Relaxed structures: ZnIn2S4

One point defect at a time was put into ZnIn2S4: S vacancy (next to 3 In); S vacancy (next to 4 In); Zn vacancy. The perfect cell has 28 atoms. Its lattice was held, and the atoms relaxed.

A neutral S vacancy (next to 3 In) in ZnIn2S4 (R3m), 28-atom cell, relaxed in PBE+D3(BJ) (VASP):
{"group": "R3m", "cell": {"a": 7.767, "c": 36.499}, "sites": [["In", "3a", 0, 0, 0.0614], ["In", "3a", 0, 0, 0.8374], ["In", "9b", 0.0009, 0.5004, 0.8367], ["In", "9b", 0.1878, 0.3755, 0.3924], ["S", "3a", 0, 0, 0.1294], ["S", "3a", 0, 0, 0.5389], ["S", "3a", 0, 0, 0.9573], ["S", "9b", 0.1677, 0.3355, 0.8732], ["S", "9b", 0.1681, 0.3362, 0.4619], ["S", "9b", 0.1684, 0.3367, 0.2937], ["S", "9b", 0.1685, 0.3371, 0.0346], ["Zn", "3a", 0, 0, 0.6087], ["Zn", "9b", 0.1668, 0.3336, 0.9427]]}

A neutral S vacancy (next to 4 In) in ZnIn2S4 (R3m), 28-atom cell, relaxed in PBE+D3(BJ) (VASP):
{"group": "R3m", "cell": {"a": 7.767, "c": 36.499}, "sites": [["In", "3a", 0, 0, 0.0931], ["In", "3a", 0, 0, 0.8345], ["In", "9b", 0.0108, 0.5054, 0.0565], ["In", "9b", 0.1731, 0.3462, 0.1692], ["S", "3a", 0, 0, 0.5401], ["S", "3a", 0, 0, 0.6995], ["S", "3a", 0, 0, 0.9474], ["S", "9b", 0.0014, 0.5007, 0.1267], ["S", "9b", 0.0026, 0.5013, 0.9581], ["S", "9b", 0.0425, 0.5213, 0.7066], ["S", "9b", 0.1707, 0.3413, 0.8685], ["Zn", "3a", 0, 0, 0.6114], ["Zn", "9b", 0.1689, 0.3378, 0.9421]]}

A neutral Zn vacancy in ZnIn2S4 (R3m), 28-atom cell, spin-polarized, relaxed in PBE+D3(BJ) (VASP):
{"group": "R3m", "cell": {"a": 7.767, "c": 36.499}, "sites": [["In", "3a", 0, 0, 0.0656], ["In", "3a", 0, 0, 0.8361], ["In", "9b", 0.1676, 0.3351, 0.3947], ["In", "9b", 0.1703, 0.3406, 0.172], ["S", "3a", 0, 0, 0.1321], ["S", "3a", 0, 0, 0.5413], ["S", "3a", 0, 0, 0.6976], ["S", "3a", 0, 0, 0.9567], ["S", "9b", 0.0002, 0.5001, 0.1288], ["S", "9b", 0.0029, 0.5014, 0.5386], ["S", "9b", 0.0062, 0.5031, 0.7006], ["S", "9b", 0.0291, 0.5146, 0.9594], ["Zn", "9b", 0.0044, 0.5022, 0.6058]]}
